Relaxed structures: MoCo2

A uniaxial stress strained MoCo2 along [001]. Positive strain is tensile. The atoms and the rest of the lattice relaxed, so that the only stress is the imposed one.

MoCo2 (Fd-3m), -0.75% uniaxial strain along [001], spin-polarized, relaxed in PBEsol (GPAW):
{"group": "I4_1/amd", "origin": 2, "cell": {"a": 4.639, "c": 6.497}, "sites": [["Co", "8d", 0, 0, 0.5], ["Mo", "4a", 0, 0.25, 0.875]]}

MoCo2 (Fd-3m), +0.75% uniaxial strain along [001], spin-polarized, relaxed in PBEsol (GPAW):
{"group": "I4_1/amd", "origin": 2, "cell": {"a": 4.618, "c": 6.595}, "sites": [["Co", "8d", 0, 0, 0.5], ["Mo", "4a", 0, 0.25, 0.875]]}

MoCo2 (Fd-3m), +1.5% uniaxial strain along [001], spin-polarized, relaxed in PBEsol (GPAW):
{"group": "I4_1/amd", "origin": 2, "cell": {"a": 4.608, "c": 6.644}, "sites": [["Co", "8d", 0, 0, 0.5], ["Mo", "4a", 0, 0.25, 0.875]]}

MoCo2 (Fd-3m), +1.5% uniaxial strain along [001], other dimensions held, spin-polarized, relaxed in PBEsol (GPAW):
{"group": "I4_1/amd", "origin": 2, "cell": {"a": 4.629, "c": 6.644}, "sites": [["Co", "8d", 0, 0, 0.5], ["Mo", "4a", 0, 0.25, 0.875]]}
